Relaxed structures: Ba2SnBi2

One point defect at a time was put into Ba2SnBi2: Sn vacancy; Ba vacancy; H interstitial. The perfect cell has 30 atoms. Its lattice was held, and the atoms relaxed.

Ba2SnBi2 (P4/mbm), relaxed in PBEsol:
{"group": "P4/mbm", "cell": {"a": 8.418, "c": 5.146}, "sites": [["Ba", "4g", 0.1766, 0.6766, 0], ["Bi", "4h", 0.1288, 0.3712, 0.5], ["Sn", "2b", 0, 0, 0.5]]}

A neutral Sn vacancy in Ba2SnBi2 (P4/mbm), 30-atom cell, relaxed in r2SCAN:
{"group": "P4/m", "cell": {"a": 8.567, "c": 15.665}, "sites": [["Ba", "4k", 0.177, 0.6799, 0.5], ["Ba", "8l", 0.1843, 0.6704, 0.165], ["Bi", "4j", 0.1162, 0.3675, 0], ["Bi", "8l", 0.1273, 0.374, 0.3329], ["Sn", "1c", 0.5, 0.5, 0], ["Sn", "2g", 0, 0, 0.3243], ["Sn", "2h", 0.5, 0.5, 0.3346]]}

A neutral Sn vacancy in Ba2SnBi2 (P4/mbm), 30-atom cell, relaxed in PBEsol:
{"group": "P4/m", "cell": {"a": 8.418, "c": 15.438}, "sites": [["Ba", "4k", 0.1759, 0.6791, 0.5], ["Ba", "8l", 0.1841, 0.6683, 0.165], ["Bi", "4j", 0.1162, 0.3631, 0], ["Bi", "8l", 0.1285, 0.3714, 0.3327], ["Sn", "1c", 0.5, 0.5, 0], ["Sn", "2g", 0, 0, 0.328], ["Sn", "2h", 0.5, 0.5, 0.3369]]}

A neutral Ba vacancy in Ba2SnBi2 (P4/mbm), 30-atom cell, relaxed in r2SCAN:
{"group": "Amm2", "cell": {"a": 15.665, "b": 12.115, "c": 12.115}, "sites": [["Ba", "2a", 0, 0, 0.3295], ["Ba", "4c", 0.3293, 0, 0.6775], ["Ba", "4c", 0.3353, 0, 0.3229], ["Ba", "4d", 0, 0.1802, 0], ["Ba", "8f", 0.332, 0.1766, 0.9987], ["Bi", "2b", 0.5, 0, 0.1244], ["Bi", "2b", 0.5, 0, 0.8699], ["Bi", "4c", 0.1594, 0, 0.8714], ["Bi", "4c", 0.1666, 0, 0.1253], ["Bi", "4e", 0.5, 0.1275, 0.5035], ["Bi", "8f", 0.168, 0.1256, 0.4948], ["Sn", "4e", 0.5, 0.2491, 0.7501], ["Sn", "8f", 0.1738, 0.2433, 0.256]]}

A neutral Ba vacancy in Ba2SnBi2 (P4/mbm), 30-atom cell, relaxed in PBEsol:
{"group": "Amm2", "cell": {"a": 15.438, "b": 11.904, "c": 11.904}, "sites": [["Ba", "2a", 0, 0, 0.3318], ["Ba", "4c", 0.3326, 0, 0.6762], ["Ba", "4c", 0.3329, 0, 0.324], ["Ba", "4d", 0, 0.1785, 0.9977], ["Ba", "8f", 0.3322, 0.1752, 0.9983], ["Bi", "2b", 0.5, 0, 0.1295], ["Bi", "2b", 0.5, 0, 0.8695], ["Bi", "4c", 0.1588, 0, 0.8657], ["Bi", "4c", 0.1658, 0, 0.1244], ["Bi", "4e", 0.5, 0.1293, 0.4999], ["Bi", "8f", 0.1673, 0.1278, 0.5016], ["Sn", "4e", 0.5, 0.2496, 0.2497], ["Sn", "8f", 0.1729, 0.246, 0.2544]]}

A neutral H interstitial in Ba2SnBi2 (P4/mbm), 30-atom cell, relaxed in r2SCAN:
31
Lattice="8.5669 0 0 0 8.5669 0 0 0 15.6646" pbc="T T T"
Ba 2.786 1.527 -0.001
Ba 1.543 5.753 -0.001
Ba 5.768 6.996 -0.002
Bi 5.375 1.067 2.612
Bi 1.082 3.164 2.612
Sn 4.277 4.262 2.624
Bi 7.472 5.359 2.612
Bi 3.18 7.457 2.612
Sn 8.56 8.545 2.651
Ba 2.738 1.498 5.222
Ba 7.041 2.723 5.222
Ba 1.513 5.801 5.222
Ba 5.816 7.025 5.222
H 8.561 8.545 5.222
Bi 5.375 1.067 7.831
Bi 1.082 3.164 7.831
Sn 4.277 4.262 7.819
Bi 7.472 5.359 7.831
Bi 3.18 7.457 7.831
Sn 8.56 8.545 7.792
Ba 2.786 1.527 10.444
Ba 7.012 2.771 10.445
Ba 1.543 5.753 10.444
Ba 5.768 6.996 10.445
Bi 5.378 1.052 13.054
Bi 1.069 3.161 13.054
Sn 4.278 4.262 13.054
Bi 7.487 5.364 13.054
Bi 3.175 7.471 13.054
Sn 8.56 8.546 13.054
Ba 7.012 2.771 15.663

A neutral H interstitial in Ba2SnBi2 (P4/mbm), 30-atom cell, relaxed in PBEsol:
31
Lattice="8.4177 0 0 0 8.4177 0 0 0 15.4376" pbc="T T T"
Bi 5.284 1.071 2.575
Bi 1.087 3.106 2.575
Sn 4.203 4.188 2.599
Bi 7.319 5.269 2.575
Bi 3.121 7.304 2.575
Sn 8.412 8.397 2.589
Ba 2.682 1.445 5.146
Ba 6.945 2.667 5.146
Ba 1.46 5.708 5.146
Ba 5.723 6.93 5.146
H 8.412 8.396 5.146
Bi 5.284 1.071 7.717
Bi 1.087 3.106 7.717
Sn 4.203 4.188 7.692
Bi 7.319 5.269 7.717
Bi 3.121 7.304 7.717
Sn 8.412 8.397 7.703
Ba 2.74 1.484 10.294
Ba 6.906 2.725 10.294
Ba 1.499 5.65 10.294
Ba 5.665 6.891 10.294
Bi 5.295 1.053 12.865
Bi 1.067 3.096 12.865
Sn 4.202 4.187 12.865
Bi 7.337 5.28 12.865
Bi 3.111 7.323 12.865
Sn 8.412 8.396 12.865
Ba 2.74 1.484 15.435
Ba 6.906 2.725 15.436
Ba 1.499 5.65 15.435
Ba 5.665 6.891 15.436
